Relaxed structures: C12H36Br2P4Tc

Hydrostatic pressure was applied to C12H36Br2P4Tc. The atoms and the lattice relaxed at each pressure.

C12H36Br2P4Tc (I-42m), spin-polarized, relaxed in rVV10:
{"group": "I-42m", "cell": {"a": 9.389, "c": 11.95}, "sites": [["Br", "4e", 0, 0, 0.2216], ["C", "8i", 0.2297, 0.2297, 0.5868], ["C", "16j", 0.1277, 0.3377, 0.8827], ["H", "8i", 0.1509, 0.1509, 0.5586], ["H", "16j", 0.0524, 0.4043, 0.929], ["H", "16j", 0.075, 0.2992, 0.8067], ["H", "16j", 0.0982, 0.2787, 0.3599], ["H", "16j", 0.1766, 0.3098, 0.6388], ["P", "8i", 0.1818, 0.1818, 0.9677], ["Tc", "2a", 0, 0, 0]]}

C12H36Br2P4Tc (I-42m), at 1 GPa, spin-polarized, relaxed in rVV10:
{"group": "I-42m", "cell": {"a": 9.212, "c": 11.668}, "sites": [["Br", "4e", 0, 0, 0.2263], ["C", "8i", 0.2238, 0.2238, 0.5846], ["C", "16j", 0.1274, 0.342, 0.8784], ["H", "8i", 0.1441, 0.1441, 0.5537], ["H", "16j", 0.0565, 0.4123, 0.9288], ["H", "16j", 0.0669, 0.3038, 0.8034], ["H", "16j", 0.0958, 0.2771, 0.3506], ["H", "16j", 0.1684, 0.3042, 0.6381], ["P", "8i", 0.1841, 0.1841, 0.9651], ["Tc", "2a", 0, 0, 0]]}

C12H36Br2P4Tc (I-42m), at 2 GPa, spin-polarized, relaxed in rVV10:
{"group": "I-42m", "cell": {"a": 9.095, "c": 11.482}, "sites": [["Br", "4e", 0, 0, 0.229], ["C", "8i", 0.2203, 0.2203, 0.584], ["C", "16j", 0.1276, 0.345, 0.8762], ["H", "8i", 0.1399, 0.1399, 0.5515], ["H", "16j", 0.0607, 0.4183, 0.9296], ["H", "16j", 0.0615, 0.3077, 0.8023], ["H", "16j", 0.0946, 0.2755, 0.3449], ["H", "16j", 0.1636, 0.3011, 0.6384], ["P", "8i", 0.1855, 0.1855, 0.9639], ["Tc", "2a", 0, 0, 0]]}

C12H36Br2P4Tc (I-42m), at 3 GPa, spin-polarized, relaxed in rVV10:
{"group": "I-42m", "cell": {"a": 9.005, "c": 11.337}, "sites": [["Br", "4e", 0, 0, 0.2311], ["C", "8i", 0.2172, 0.2172, 0.5835], ["C", "16j", 0.1276, 0.3473, 0.8747], ["H", "8i", 0.1365, 0.1365, 0.5492], ["H", "16j", 0.0562, 0.3108, 0.8023], ["H", "16j", 0.065, 0.4234, 0.9305], ["H", "16j", 0.0945, 0.2746, 0.3399], ["H", "16j", 0.1593, 0.2981, 0.6386], ["P", "8i", 0.1866, 0.1866, 0.9633], ["Tc", "2a", 0, 0, 0]]}
